Li2Ta2SeO3 (P3m1)

This crystal was derived from Li2Ta2SeS3 (P3m1) by replacing S by O.

How was it computed?
Structure relaxed by PBEsol in the program VASP. Relaxed separately: the hybrid HSE06 (VASP) and the machine-learned potential MACE-MPA-0.

Computing times, on virtual CPUs of a shared AMD EPYC server
Method | k-points | One run
PBEsol (VASP) | 9×9×2 | 44 s on 1 CPU
HSE06 (VASP) | 7×7×2 | 17 min on 16 CPUs
RPA@r2SCAN (VASP) | n/a | 31 min on 16 CPUs
MACE-MPA-0 | n/a | under 1 s on 1 CPU
One run is the wall time to compute the 8-atom cell from scratch, at fixed geometry with those k-points, plus any analysis of its bands, orbitals and charges, which differs between methods. Semilocal runs correct the energies, forces and stresses of HSE06 (VASP) for a coarse k-mesh, and a single run's time leaves them out. The RPA's time for a cell covers about twenty starts of its program, on the primitive cell and several k-meshes, which count as one run.

A machine-learned potential finds that this structure, once disturbed, distorts and gains at least 41 meV per atom. The HSE06 k-mesh is coarse, which can put its gap about 0.05 eV off.

Where are the atoms?
The crystal is trigonal (P3m1). Its primitive cell in extended XYZ format, in Å:
8
Lattice="2.9884 0 0 -1.4942 2.588 0 0 0 11.8457" pbc="T T T"
Li 0 0 0.308
Li 0 0 5.719
O 0 1.725 7.035
O 1.494 0.863 1.643
O 1.494 0.863 4.266
Se 0 1.725 10.209
Ta 0 0 2.972
Ta 0 0 8.384

What is known of its stability?
At 0 K, PBEsol finds it unstable, with imaginary vibration at the zone centre (down to 86i cm⁻¹). The RPA's numerical error is about 5 meV per atom in a crystal with a clear gap and 15 in one without, or at times three times that, so it doesn't resolve smaller differences. In RPA@r2SCAN (VASP), at the PBEsol geometry and so with some strain energy, this crystal's formation energy from the elements is −1.985 eV/atom.

What does the calculation predict?
Property | Method and value
Band gap (eV) | PBEsol gives 1.15, HSE06 gives 1.90
Formation energy (eV/atom) | PBEsol gives −1.921, HSE06 gives −1.934, MACE-MPA-0 gives −1.814
Volume per atom (Å³) | PBEsol gives 11.45, HSE06 gives 11.48, MACE-MPA-0 gives 11.76
Bulk modulus (GPa) | MACE-MPA-0 gives 128
Harmonic-mean electron mass (m_e) | HSE06 gives 0.691
Harmonic-mean hole mass (m_e) | PBEsol gives 0.75
Highest TO phonon at Γ (cm⁻¹) | PBEsol gives 629, MACE-MPA-0 gives 541

In PBEsol the gap is nearly direct; the valence edge is mainly Ta d and O p; the conduction edge is mainly Ta s, O s and Ta d.